Relaxed structures: Ga2Al5P4Sb3

Biaxial strain was applied to Ga2Al5P4Sb3 in the (11-20) plane. Positive strain is tensile. Indices refer to the conventional cell of the ordered crystal (R3m). The atoms and the rest of the lattice relaxed, so that the only stress is the imposed one.

Ga2Al5P4Sb3 (R3m), relaxed in r2SCAN+rVV10 (our DFT code):
{"group": "R3m", "cell": {"a": 4.062, "c": 69.997}, "sites": [["Al", "3a", 0, 0, 0.1426], ["Al", "3a", 0, 0, 0.2834], ["Al", "3a", 0, 0, 0.5728], ["Al", "3a", 0, 0, 0.7133], ["Al", "3a", 0, 0, 0.8623], ["Ga", "3a", 0, 0, 0.4324], ["Ga", "3a", 0, 0, 0.9941], ["P", "3a", 0, 0, 0.3172], ["P", "3a", 0, 0, 0.466], ["P", "3a", 0, 0, 0.6067], ["P", "3a", 0, 0, 0.8961], ["Sb", "3a", 0, 0, 0.0317], ["Sb", "3a", 0, 0, 0.1804], ["Sb", "3a", 0, 0, 0.7511]]}

Ga2Al5P4Sb3 (R3m), relaxed in PBE0+SOC (our DFT code):
{"group": "R3m", "cell": {"a": 4.068, "c": 70.147}, "sites": [["Al", "3a", 0, 0, 0.1377], ["Al", "3a", 0, 0, 0.2867], ["Al", "3a", 0, 0, 0.4272], ["Al", "3a", 0, 0, 0.7167], ["Al", "3a", 0, 0, 0.8573], ["Ga", "3a", 0, 0, 0.006], ["Ga", "3a", 0, 0, 0.5676], ["P", "3a", 0, 0, 0.1039], ["P", "3a", 0, 0, 0.3934], ["P", "3a", 0, 0, 0.5339], ["P", "3a", 0, 0, 0.6829], ["Sb", "3a", 0, 0, 0.249], ["Sb", "3a", 0, 0, 0.8195], ["Sb", "3a", 0, 0, 0.9683]]}

Ga2Al5P4Sb3 (R3m), +1.5% biaxial strain in the (11-20) plane, relaxed in r2SCAN (our DFT code):
{"group": "Cm", "cell": {"a": 7.162, "b": 4.042, "c": 23.863, "beta": 95.74}, "sites": [["Al", "2a", 0.1367, 0, 0.4131], ["Al", "2a", 0.2157, 0.5, 0.1496], ["Al", "2a", 0.2846, 0, 0.86], ["Al", "2a", 0.3571, 0.5, 0.5718], ["Al", "2a", 0.4271, 0, 0.2814], ["Ga", "2a", 0.0047, 0, 0.0176], ["Ga", "2a", 0.0665, 0.5, 0.7027], ["P", "2a", 0.0351, 0.5, 0.6022], ["P", "2a", 0.1053, 0, 0.3123], ["P", "2a", 0.1826, 0.5, 0.0488], ["P", "2a", 0.3938, 0, 0.1804], ["Sb", "2a", 0.2506, 0, 0.7468], ["Sb", "2a", 0.3212, 0.5, 0.4585], ["Sb", "2a", 0.4689, 0.5, 0.9048]]}

Ga2Al5P4Sb3 (R3m), +1.5% biaxial strain in the (11-20) plane, relaxed in PBEsol (our DFT code):
{"group": "Cm", "cell": {"a": 7.143, "b": 4.024, "c": 23.804, "beta": 95.74}, "sites": [["Al", "2a", 0.1367, 0, 0.4127], ["Al", "2a", 0.2155, 0.5, 0.1495], ["Al", "2a", 0.2835, 0, 0.8602], ["Al", "2a", 0.357, 0.5, 0.5716], ["Al", "2a", 0.4272, 0, 0.2812], ["Ga", "2a", 0.0045, 0, 0.0186], ["Ga", "2a", 0.0663, 0.5, 0.7023], ["P", "2a", 0.0354, 0.5, 0.6019], ["P", "2a", 0.1057, 0, 0.3118], ["P", "2a", 0.1825, 0.5, 0.0486], ["P", "2a", 0.394, 0, 0.1801], ["Sb", "2a", 0.2515, 0, 0.747], ["Sb", "2a", 0.3217, 0.5, 0.4585], ["Sb", "2a", 0.4686, 0.5, 0.9057]]}

Ga2Al5P4Sb3 (R3m), +1.5% biaxial strain in the (11-20) plane, relaxed in r2SCAN+rVV10 (our DFT code):
{"group": "Cm", "cell": {"a": 7.142, "b": 4.029, "c": 23.801, "beta": 95.74}, "sites": [["Al", "2a", 0.1368, 0, 0.4131], ["Al", "2a", 0.2155, 0.5, 0.1495], ["Al", "2a", 0.2845, 0, 0.86], ["Al", "2a", 0.3571, 0.5, 0.5719], ["Al", "2a", 0.4271, 0, 0.2814], ["Ga", "2a", 0.0045, 0, 0.0175], ["Ga", "2a", 0.0666, 0.5, 0.7027], ["P", "2a", 0.0352, 0.5, 0.6022], ["P", "2a", 0.1054, 0, 0.3122], ["P", "2a", 0.1825, 0.5, 0.0486], ["P", "2a", 0.3939, 0, 0.1802], ["Sb", "2a", 0.2507, 0, 0.7469], ["Sb", "2a", 0.3214, 0.5, 0.4587], ["Sb", "2a", 0.4689, 0.5, 0.905]]}

Ga2Al5P4Sb3 (R3m), +1.5% biaxial strain in the (11-20) plane, relaxed in HSE06 (our DFT code):
{"group": "Cm", "cell": {"a": 7.159, "b": 4.039, "c": 23.861, "beta": 95.74}, "sites": [["Al", "2a", 0.1367, 0, 0.4131], ["Al", "2a", 0.2159, 0.5, 0.1498], ["Al", "2a", 0.2843, 0, 0.8599], ["Al", "2a", 0.357, 0.5, 0.5716], ["Al", "2a", 0.4272, 0, 0.2816], ["Ga", "2a", 0.0049, 0, 0.0176], ["Ga", "2a", 0.0665, 0.5, 0.7027], ["P", "2a", 0.0351, 0.5, 0.602], ["P", "2a", 0.1054, 0, 0.3123], ["P", "2a", 0.183, 0.5, 0.0489], ["P", "2a", 0.3941, 0, 0.1805], ["Sb", "2a", 0.2504, 0, 0.7469], ["Sb", "2a", 0.3211, 0.5, 0.4584], ["Sb", "2a", 0.4686, 0.5, 0.9047]]}

Ga2Al5P4Sb3 (R3m), +1.5% biaxial strain in the (11-20) plane, relaxed in PBE0+SOC (our DFT code):
{"group": "Cm", "cell": {"a": 7.152, "b": 4.036, "c": 23.852, "beta": 95.74}, "sites": [["Al", "2a", 0.1367, 0, 0.4131], ["Al", "2a", 0.2159, 0.5, 0.1497], ["Al", "2a", 0.2842, 0, 0.8599], ["Al", "2a", 0.357, 0.5, 0.5716], ["Al", "2a", 0.4272, 0, 0.2815], ["Ga", "2a", 0.0049, 0, 0.0176], ["Ga", "2a", 0.0665, 0.5, 0.7027], ["P", "2a", 0.0351, 0.5, 0.602], ["P", "2a", 0.1054, 0, 0.3123], ["P", "2a", 0.183, 0.5, 0.0489], ["P", "2a", 0.3941, 0, 0.1805], ["Sb", "2a", 0.2504, 0, 0.7469], ["Sb", "2a", 0.3211, 0.5, 0.4584], ["Sb", "2a", 0.4686, 0.5, 0.9048]]}

Ga2Al5P4Sb3 (R3m), +3% biaxial strain in the (11-20) plane, relaxed in r2SCAN (our DFT code):
{"group": "Cm", "cell": {"a": 7.268, "b": 4.012, "c": 24.216, "beta": 95.74}, "sites": [["Al", "2a", 0.1356, 0, 0.4129], ["Al", "2a", 0.2152, 0.5, 0.1493], ["Al", "2a", 0.2827, 0, 0.8601], ["Al", "2a", 0.3568, 0.5, 0.5713], ["Al", "2a", 0.427, 0, 0.2812], ["Ga", "2a", 0.0045, 0, 0.0181], ["Ga", "2a", 0.065, 0.5, 0.7023], ["P", "2a", 0.0358, 0.5, 0.6023], ["P", "2a", 0.106, 0, 0.3126], ["P", "2a", 0.1829, 0.5, 0.049], ["P", "2a", 0.3943, 0, 0.1807], ["Sb", "2a", 0.2521, 0, 0.7469], ["Sb", "2a", 0.3225, 0.5, 0.4583], ["Sb", "2a", 0.4696, 0.5, 0.9051]]}

Ga2Al5P4Sb3 (R3m), +3% biaxial strain in the (11-20) plane, relaxed in PBEsol (our DFT code):
{"group": "Cm", "cell": {"a": 7.249, "b": 3.994, "c": 24.156, "beta": 95.74}, "sites": [["Al", "2a", 0.1356, 0, 0.4126], ["Al", "2a", 0.2149, 0.5, 0.1493], ["Al", "2a", 0.2819, 0, 0.86], ["Al", "2a", 0.3566, 0.5, 0.5714], ["Al", "2a", 0.427, 0, 0.2811], ["Ga", "2a", 0.0039, 0, 0.0183], ["Ga", "2a", 0.065, 0.5, 0.7022], ["P", "2a", 0.0362, 0.5, 0.6023], ["P", "2a", 0.1066, 0, 0.3123], ["P", "2a", 0.1828, 0.5, 0.0489], ["P", "2a", 0.3945, 0, 0.1805], ["Sb", "2a", 0.2525, 0, 0.747], ["Sb", "2a", 0.3231, 0.5, 0.4585], ["Sb", "2a", 0.4694, 0.5, 0.9056]]}

Ga2Al5P4Sb3 (R3m), +3% biaxial strain in the (11-20) plane, relaxed in r2SCAN+rVV10 (our DFT code):
{"group": "Cm", "cell": {"a": 7.247, "b": 3.998, "c": 24.153, "beta": 95.74}, "sites": [["Al", "2a", 0.1357, 0, 0.4129], ["Al", "2a", 0.215, 0.5, 0.1492], ["Al", "2a", 0.2823, 0, 0.8601], ["Al", "2a", 0.3568, 0.5, 0.5715], ["Al", "2a", 0.427, 0, 0.2811], ["Ga", "2a", 0.0041, 0, 0.018], ["Ga", "2a", 0.0651, 0.5, 0.7023], ["P", "2a", 0.0361, 0.5, 0.6024], ["P", "2a", 0.1063, 0, 0.3125], ["P", "2a", 0.1827, 0.5, 0.0488], ["P", "2a", 0.3944, 0, 0.1805], ["Sb", "2a", 0.2523, 0, 0.747], ["Sb", "2a", 0.3228, 0.5, 0.4586], ["Sb", "2a", 0.4695, 0.5, 0.9053]]}

Ga2Al5P4Sb3 (R3m), +3% biaxial strain in the (11-20) plane, relaxed in HSE06 (our DFT code):
{"group": "Cm", "cell": {"a": 7.264, "b": 4.012, "c": 24.214, "beta": 95.74}, "sites": [["Al", "2a", 0.1355, 0, 0.4131], ["Al", "2a", 0.2153, 0.5, 0.1496], ["Al", "2a", 0.2832, 0, 0.8597], ["Al", "2a", 0.3568, 0.5, 0.5714], ["Al", "2a", 0.4269, 0, 0.2815], ["Ga", "2a", 0.0045, 0, 0.0171], ["Ga", "2a", 0.0655, 0.5, 0.7027], ["P", "2a", 0.0357, 0.5, 0.6024], ["P", "2a", 0.106, 0, 0.3127], ["P", "2a", 0.1831, 0.5, 0.0492], ["P", "2a", 0.3944, 0, 0.1808], ["Sb", "2a", 0.2512, 0, 0.7468], ["Sb", "2a", 0.3222, 0.5, 0.4584], ["Sb", "2a", 0.4696, 0.5, 0.9045]]}

Ga2Al5P4Sb3 (R3m), +3% biaxial strain in the (11-20) plane, relaxed in PBE0+SOC (our DFT code):
{"group": "Cm", "cell": {"a": 7.258, "b": 4.008, "c": 24.204, "beta": 95.74}, "sites": [["Al", "2a", 0.1355, 0, 0.4131], ["Al", "2a", 0.2153, 0.5, 0.1496], ["Al", "2a", 0.2831, 0, 0.8597], ["Al", "2a", 0.3568, 0.5, 0.5714], ["Al", "2a", 0.4269, 0, 0.2814], ["Ga", "2a", 0.0045, 0, 0.0171], ["Ga", "2a", 0.0654, 0.5, 0.7027], ["P", "2a", 0.0358, 0.5, 0.6024], ["P", "2a", 0.1061, 0, 0.3127], ["P", "2a", 0.1831, 0.5, 0.0491], ["P", "2a", 0.3944, 0, 0.1808], ["Sb", "2a", 0.2513, 0, 0.7468], ["Sb", "2a", 0.3222, 0.5, 0.4584], ["Sb", "2a", 0.4696, 0.5, 0.9046]]}

Ga2Al5P4Sb3 (R3m), +4.5% biaxial strain in the (11-20) plane, relaxed in r2SCAN (our DFT code):
{"group": "Cm", "cell": {"a": 7.374, "b": 3.988, "c": 24.569, "beta": 95.74}, "sites": [["Al", "2a", 0.1343, 0, 0.4128], ["Al", "2a", 0.2151, 0.5, 0.1493], ["Al", "2a", 0.2819, 0, 0.86], ["Al", "2a", 0.3568, 0.5, 0.5711], ["Al", "2a", 0.4268, 0, 0.2811], ["Ga", "2a", 0.005, 0, 0.018], ["Ga", "2a", 0.0637, 0.5, 0.7021], ["P", "2a", 0.036, 0.5, 0.6024], ["P", "2a", 0.106, 0, 0.3129], ["P", "2a", 0.1834, 0.5, 0.0494], ["P", "2a", 0.3944, 0, 0.1811], ["Sb", "2a", 0.2527, 0, 0.7467], ["Sb", "2a", 0.3231, 0.5, 0.4582], ["Sb", "2a", 0.4707, 0.5, 0.9049]]}

Ga2Al5P4Sb3 (R3m), +4.5% biaxial strain in the (11-20) plane, relaxed in PBEsol (our DFT code):
{"group": "Cm", "cell": {"a": 7.354, "b": 3.967, "c": 24.507, "beta": 95.74}, "sites": [["Al", "2a", 0.1342, 0, 0.4124], ["Al", "2a", 0.2146, 0.5, 0.1492], ["Al", "2a", 0.2809, 0, 0.8599], ["Al", "2a", 0.3566, 0.5, 0.5712], ["Al", "2a", 0.4267, 0, 0.281], ["Ga", "2a", 0.004, 0, 0.0182], ["Ga", "2a", 0.0638, 0.5, 0.7021], ["P", "2a", 0.0367, 0.5, 0.6025], ["P", "2a", 0.1069, 0, 0.3126], ["P", "2a", 0.1833, 0.5, 0.0493], ["P", "2a", 0.3948, 0, 0.1809], ["Sb", "2a", 0.2532, 0, 0.7469], ["Sb", "2a", 0.324, 0.5, 0.4584], ["Sb", "2a", 0.4704, 0.5, 0.9054]]}

Ga2Al5P4Sb3 (R3m), +4.5% biaxial strain in the (11-20) plane, relaxed in r2SCAN+rVV10 (our DFT code):
{"group": "Cm", "cell": {"a": 7.353, "b": 3.974, "c": 24.505, "beta": 95.74}, "sites": [["Al", "2a", 0.1344, 0, 0.4128], ["Al", "2a", 0.2149, 0.5, 0.1491], ["Al", "2a", 0.2815, 0, 0.86], ["Al", "2a", 0.3567, 0.5, 0.5712], ["Al", "2a", 0.4268, 0, 0.2811], ["Ga", "2a", 0.0045, 0, 0.0179], ["Ga", "2a", 0.0638, 0.5, 0.7021], ["P", "2a", 0.0363, 0.5, 0.6026], ["P", "2a", 0.1065, 0, 0.3129], ["P", "2a", 0.1832, 0.5, 0.0491], ["P", "2a", 0.3946, 0, 0.1809], ["Sb", "2a", 0.2529, 0, 0.7468], ["Sb", "2a", 0.3235, 0.5, 0.4584], ["Sb", "2a", 0.4706, 0.5, 0.9051]]}

Ga2Al5P4Sb3 (R3m), +4.5% biaxial strain in the (11-20) plane, relaxed in HSE06 (our DFT code):
{"group": "Cm", "cell": {"a": 7.37, "b": 3.991, "c": 24.566, "beta": 95.74}, "sites": [["Al", "2a", 0.1343, 0, 0.4132], ["Al", "2a", 0.2151, 0.5, 0.1496], ["Al", "2a", 0.2828, 0, 0.8595], ["Al", "2a", 0.3567, 0.5, 0.5713], ["Al", "2a", 0.4266, 0, 0.2815], ["Ga", "2a", 0.0052, 0, 0.0166], ["Ga", "2a", 0.0646, 0.5, 0.7028], ["P", "2a", 0.036, 0.5, 0.6027], ["P", "2a", 0.106, 0, 0.3131], ["P", "2a", 0.1835, 0.5, 0.0495], ["P", "2a", 0.3944, 0, 0.1812], ["Sb", "2a", 0.2516, 0, 0.7467], ["Sb", "2a", 0.3225, 0.5, 0.4583], ["Sb", "2a", 0.4707, 0.5, 0.9042]]}

Ga2Al5P4Sb3 (R3m), +4.5% biaxial strain in the (11-20) plane, relaxed in PBE0+SOC (our DFT code):
{"group": "Cm", "cell": {"a": 7.364, "b": 3.986, "c": 24.557, "beta": 95.74}, "sites": [["Al", "2a", 0.1342, 0, 0.4132], ["Al", "2a", 0.215, 0.5, 0.1495], ["Al", "2a", 0.2828, 0, 0.8595], ["Al", "2a", 0.3567, 0.5, 0.5713], ["Al", "2a", 0.4266, 0, 0.2814], ["Ga", "2a", 0.0051, 0, 0.0166], ["Ga", "2a", 0.0646, 0.5, 0.7027], ["P", "2a", 0.036, 0.5, 0.6028], ["P", "2a", 0.106, 0, 0.3131], ["P", "2a", 0.1834, 0.5, 0.0494], ["P", "2a", 0.3944, 0, 0.1811], ["Sb", "2a", 0.2517, 0, 0.7467], ["Sb", "2a", 0.3226, 0.5, 0.4583], ["Sb", "2a", 0.4708, 0.5, 0.9043]]}

Ga2Al5P4Sb3 (R3m), +4.5% biaxial strain in the (11-20) plane, relaxed in LDA (CP2K):
{"group": "Cm", "cell": {"a": 7.302, "b": 3.944, "c": 24.294, "beta": 95.75}, "sites": [["Al", "2a", 0.1346, 0, 0.4131], ["Al", "2a", 0.2147, 0.5, 0.149], ["Al", "2a", 0.2815, 0, 0.8601], ["Al", "2a", 0.3565, 0.5, 0.5712], ["Al", "2a", 0.4267, 0, 0.2812], ["Ga", "2a", 0.0041, 0, 0.0176], ["Ga", "2a", 0.064, 0.5, 0.7024], ["P", "2a", 0.0364, 0.5, 0.6027], ["P", "2a", 0.1067, 0, 0.313], ["P", "2a", 0.1833, 0.5, 0.0489], ["P", "2a", 0.3947, 0, 0.1808], ["Sb", "2a", 0.2531, 0, 0.7469], ["Sb", "2a", 0.3235, 0.5, 0.4583], ["Sb", "2a", 0.4703, 0.5, 0.9048]]}

Ga2Al5P4Sb3 (R3m), +4.5% biaxial strain in the (11-20) plane, other dimensions held, relaxed in r2SCAN (our DFT code):
{"group": "Cm", "cell": {"a": 7.374, "b": 4.074, "c": 24.569, "beta": 95.74}, "sites": [["Al", "2a", 0.1353, 0, 0.413], ["Al", "2a", 0.2159, 0.5, 0.1495], ["Al", "2a", 0.2837, 0, 0.8603], ["Al", "2a", 0.3569, 0.5, 0.5711], ["Al", "2a", 0.427, 0, 0.2813], ["Ga", "2a", 0.006, 0, 0.0181], ["Ga", "2a", 0.0647, 0.5, 0.7023], ["P", "2a", 0.035, 0.5, 0.6024], ["P", "2a", 0.1051, 0, 0.3129], ["P", "2a", 0.1834, 0.5, 0.0493], ["P", "2a", 0.394, 0, 0.181], ["Sb", "2a", 0.2513, 0, 0.7464], ["Sb", "2a", 0.3216, 0.5, 0.4578], ["Sb", "2a", 0.47, 0.5, 0.9045]]}

Ga2Al5P4Sb3 (R3m), +4.5% biaxial strain in the (11-20) plane, other dimensions held, relaxed in PBEsol (our DFT code):
{"group": "Cm", "cell": {"a": 7.354, "b": 4.063, "c": 24.507, "beta": 95.74}, "sites": [["Al", "2a", 0.1354, 0, 0.4128], ["Al", "2a", 0.2156, 0.5, 0.1495], ["Al", "2a", 0.2833, 0, 0.8602], ["Al", "2a", 0.3568, 0.5, 0.5712], ["Al", "2a", 0.4269, 0, 0.2812], ["Ga", "2a", 0.0054, 0, 0.0183], ["Ga", "2a", 0.0648, 0.5, 0.7023], ["P", "2a", 0.0354, 0.5, 0.6024], ["P", "2a", 0.1055, 0, 0.3126], ["P", "2a", 0.1833, 0.5, 0.0492], ["P", "2a", 0.3942, 0, 0.1809], ["Sb", "2a", 0.2516, 0, 0.7465], ["Sb", "2a", 0.322, 0.5, 0.458], ["Sb", "2a", 0.4698, 0.5, 0.9049]]}

Ga2Al5P4Sb3 (R3m), +4.5% biaxial strain in the (11-20) plane, other dimensions held, relaxed in r2SCAN+rVV10 (our DFT code):
{"group": "Cm", "cell": {"a": 7.353, "b": 4.062, "c": 24.505, "beta": 95.74}, "sites": [["Al", "2a", 0.1354, 0, 0.413], ["Al", "2a", 0.2157, 0.5, 0.1493], ["Al", "2a", 0.2834, 0, 0.8602], ["Al", "2a", 0.3569, 0.5, 0.5713], ["Al", "2a", 0.427, 0, 0.2812], ["Ga", "2a", 0.0055, 0, 0.018], ["Ga", "2a", 0.0648, 0.5, 0.7024], ["P", "2a", 0.0353, 0.5, 0.6025], ["P", "2a", 0.1054, 0, 0.3128], ["P", "2a", 0.1832, 0.5, 0.0491], ["P", "2a", 0.3941, 0, 0.1809], ["Sb", "2a", 0.2515, 0, 0.7465], ["Sb", "2a", 0.3218, 0.5, 0.458], ["Sb", "2a", 0.4698, 0.5, 0.9047]]}

Ga2Al5P4Sb3 (R3m), +4.5% biaxial strain in the (11-20) plane, other dimensions held, relaxed in HSE06 (our DFT code):
{"group": "Cm", "cell": {"a": 7.37, "b": 4.072, "c": 24.566, "beta": 95.74}, "sites": [["Al", "2a", 0.1353, 0, 0.4134], ["Al", "2a", 0.2158, 0.5, 0.1497], ["Al", "2a", 0.2842, 0, 0.8598], ["Al", "2a", 0.357, 0.5, 0.5713], ["Al", "2a", 0.4269, 0, 0.2816], ["Ga", "2a", 0.0059, 0, 0.0168], ["Ga", "2a", 0.0656, 0.5, 0.7029], ["P", "2a", 0.0351, 0.5, 0.6026], ["P", "2a", 0.1051, 0, 0.313], ["P", "2a", 0.1834, 0.5, 0.0495], ["P", "2a", 0.394, 0, 0.1811], ["Sb", "2a", 0.2505, 0, 0.7464], ["Sb", "2a", 0.3213, 0.5, 0.4579], ["Sb", "2a", 0.4699, 0.5, 0.9039]]}

Ga2Al5P4Sb3 (R3m), +4.5% biaxial strain in the (11-20) plane, other dimensions held, relaxed in PBE0+SOC (our DFT code):
{"group": "Cm", "cell": {"a": 7.364, "b": 4.068, "c": 24.557, "beta": 95.74}, "sites": [["Al", "2a", 0.1353, 0, 0.4134], ["Al", "2a", 0.2158, 0.5, 0.1496], ["Al", "2a", 0.2841, 0, 0.8598], ["Al", "2a", 0.357, 0.5, 0.5714], ["Al", "2a", 0.4269, 0, 0.2815], ["Ga", "2a", 0.0059, 0, 0.0169], ["Ga", "2a", 0.0656, 0.5, 0.7029], ["P", "2a", 0.0352, 0.5, 0.6026], ["P", "2a", 0.1051, 0, 0.313], ["P", "2a", 0.1834, 0.5, 0.0494], ["P", "2a", 0.394, 0, 0.1811], ["Sb", "2a", 0.2506, 0, 0.7465], ["Sb", "2a", 0.3213, 0.5, 0.458], ["Sb", "2a", 0.4699, 0.5, 0.904]]}
